Relaxed structures: BaFeO3

In BaFeO3, the spins of the Fe atoms were started parallel, alternating in sign from one plane of Fe to the next, or absent. The atoms, the lattice and the sizes of the moments relaxed in each state.

BaFeO3 (Pm-3m), spins ferromagnetic, relaxed in PBE (GPAW):
{"group": "Pm-3m", "cell": {"a": 3.967}, "sites": [["Ba", "1a", 0, 0, 0], ["Fe", "1b", 0.5, 0.5, 0.5], ["O", "3c", 0, 0.5, 0.5]]}

BaFeO3 (Pm-3m), spins ferromagnetic, relaxed in LDA (Quantum ESPRESSO):
{"group": "Pm-3m", "cell": {"a": 3.856}, "sites": [["Ba", "1a", 0, 0, 0], ["Fe", "1b", 0.5, 0.5, 0.5], ["O", "3c", 0, 0.5, 0.5]]}

BaFeO3 (Pm-3m), spins ferromagnetic, relaxed in r2SCAN (VASP):
{"group": "Pm-3m", "cell": {"a": 3.941}, "sites": [["Ba", "1a", 0, 0, 0], ["Fe", "1b", 0.5, 0.5, 0.5], ["O", "3c", 0, 0.5, 0.5]]}

BaFeO3 (started in Pm-3m), spins alternating (001) planes, relaxed in PBE (GPAW):
{"group": "P4/mmm", "cell": {"a": 3.985, "c": 3.947}, "sites": [["Ba", "1a", 0, 0, 0], ["Fe", "1d", 0.5, 0.5, 0.5], ["O", "1c", 0.5, 0.5, 0], ["O", "2e", 0, 0.5, 0.5]]}

BaFeO3 (started in Pm-3m), spins alternating (110) planes, relaxed in PBE (GPAW):
{"group": "P4/mmm", "cell": {"a": 3.984, "c": 3.964}, "sites": [["Ba", "1a", 0, 0, 0], ["Fe", "1d", 0.5, 0.5, 0.5], ["O", "1c", 0.5, 0.5, 0], ["O", "2e", 0, 0.5, 0.5]]}

BaFeO3 (Pm-3m), spins alternating (111) planes, relaxed in PBE (GPAW):
{"group": "Pm-3m", "cell": {"a": 3.976}, "sites": [["Ba", "1a", 0, 0, 0], ["Fe", "1b", 0.5, 0.5, 0.5], ["O", "3c", 0, 0.5, 0.5]]}

BaFeO3 (Pm-3m), no spin, relaxed in PBE (GPAW):
{"group": "Pm-3m", "cell": {"a": 3.917}, "sites": [["Ba", "1a", 0, 0, 0], ["Fe", "1b", 0.5, 0.5, 0.5], ["O", "3c", 0, 0.5, 0.5]]}

BaFeO3 (Pm-3m), no spin, relaxed in LDA (Quantum ESPRESSO):
{"group": "Pm-3m", "cell": {"a": 3.811}, "sites": [["Ba", "1a", 0, 0, 0], ["Fe", "1b", 0.5, 0.5, 0.5], ["O", "3c", 0, 0.5, 0.5]]}

BaFeO3 (Pm-3m), no spin, relaxed in r2SCAN (VASP):
{"group": "Pm-3m", "cell": {"a": 3.867}, "sites": [["Ba", "1a", 0, 0, 0], ["Fe", "1b", 0.5, 0.5, 0.5], ["O", "3c", 0, 0.5, 0.5]]}
